Relaxed structures: Nb2C

Biaxial strain was applied to Nb2C in the (0001) plane. Positive strain is tensile. The atoms and the rest of the lattice relaxed, so that the only stress is the imposed one.

Nb2C (P-3m1), +0.8% biaxial strain in the (0001) plane, relaxed in PBEsol (VASP):
{"group": "P-3m1", "cell": {"a": 3.133, "c": 4.922}, "sites": [["C", "1a", 0, 0, 0], ["Nb", "2d", "1/3", "2/3", 0.2496]]}

Nb2C (P-3m1), +1.6% biaxial strain in the (0001) plane, relaxed in PBEsol (VASP):
{"group": "P-3m1", "cell": {"a": 3.158, "c": 4.898}, "sites": [["C", "1a", 0, 0, 0], ["Nb", "2d", "1/3", "2/3", 0.2491]]}

Nb2C (P-3m1), +2.4% biaxial strain in the (0001) plane, relaxed in PBEsol (VASP):
{"group": "P-3m1", "cell": {"a": 3.182, "c": 4.874}, "sites": [["C", "1a", 0, 0, 0], ["Nb", "2d", "1/3", "2/3", 0.2485]]}

Nb2C (P-3m1), +2.4% biaxial strain in the (0001) plane, other dimensions held, relaxed in PBEsol (VASP):
{"group": "P-3m1", "cell": {"a": 3.182, "c": 4.947}, "sites": [["C", "1a", 0, 0, 0], ["Nb", "2d", "1/3", "2/3", 0.2472]]}
